Relaxed structures: Pb3HfZr2O9

In Pb3HfZr2O9, every O atom was replaced by S or Se. Each began in the structure of Pb3HfZr2O9, and the atoms and the lattice relaxed within its symmetry.

Pb3HfZr2S9 (P3m1), unstable to distortion according to a learned potential, relaxed in PBEsol (VASP):
{"group": "P3m1", "cell": {"a": 6.995, "c": 8.924}, "sites": [["Hf", "1b", "1/3", "2/3", 0.3335], ["Pb", "1a", 0, 0, 0.5948], ["Pb", "1b", "1/3", "2/3", 0.9273], ["Pb", "1c", "2/3", "1/3", 0.2608], ["S", "3d", 0.1724, 0.3448, 0.1489], ["S", "3d", 0.3236, 0.1618, 0.8148], ["S", "3d", 0.5041, 0.0083, 0.4796], ["Zr", "1a", 0, 0, 0.0025], ["Zr", "1c", "2/3", "1/3", 0.6665]]}

Pb3HfZr2Se9 (P3m1), unstable to distortion according to a learned potential, relaxed in PBEsol (VASP):
{"group": "P3m1", "cell": {"a": 7.315, "c": 9.4}, "sites": [["Hf", "1b", "1/3", "2/3", 0.3208], ["Pb", "1a", 0, 0, 0.6062], ["Pb", "1b", "1/3", "2/3", 0.9382], ["Pb", "1c", "2/3", "1/3", 0.2712], ["Se", "3d", 0.1689, 0.3378, 0.1496], ["Se", "3d", 0.3309, 0.1655, 0.8156], ["Se", "3d", 0.5007, 0.0013, 0.4804], ["Zr", "1a", 0, 0, 0.9892], ["Zr", "1c", "2/3", "1/3", 0.6532]]}
